Relaxed structures: Sc2InN3

In Sc2InN3, one N atom in 15 (next to 4 In and 2 Sc) was replaced by C or O. All runs used one cell of 30 atoms, in which the atoms and the lattice relaxed.

C substituting for N (next to 4 In and 2 Sc) in Sc2InN3 (I4/mmm), 1 in 15, relaxed in PBE (Quantum ESPRESSO):
{"group": "I4/m", "cell": {"a": 7.208, "c": 13.974}, "sites": [["C", "2a", 0, 0, 0], ["In", "2b", 0, 0, 0.5], ["In", "8h", 0.1001, 0.7016, 0], ["N", "4e", 0, 0, 0.3288], ["N", "8h", 0.0954, 0.6997, 0.5], ["N", "16i", 0.1009, 0.6987, 0.1731], ["Sc", "4e", 0, 0, 0.1694], ["Sc", "16i", 0.0989, 0.6999, 0.3308]]}

O substituting for N (next to 4 In and 2 Sc) in Sc2InN3 (I4/mmm), 1 in 15, relaxed in PBE (Quantum ESPRESSO):
{"group": "I4/m", "cell": {"a": 7.255, "c": 13.695}, "sites": [["In", "2b", 0, 0, 0.5], ["In", "8h", 0.102, 0.6938, 0], ["N", "4e", 0, 0, 0.3286], ["N", "8h", 0.1053, 0.6995, 0.5], ["N", "16i", 0.099, 0.7014, 0.1707], ["O", "2a", 0, 0, 0], ["Sc", "4e", 0, 0, 0.173], ["Sc", "16i", 0.102, 0.699, 0.331]]}
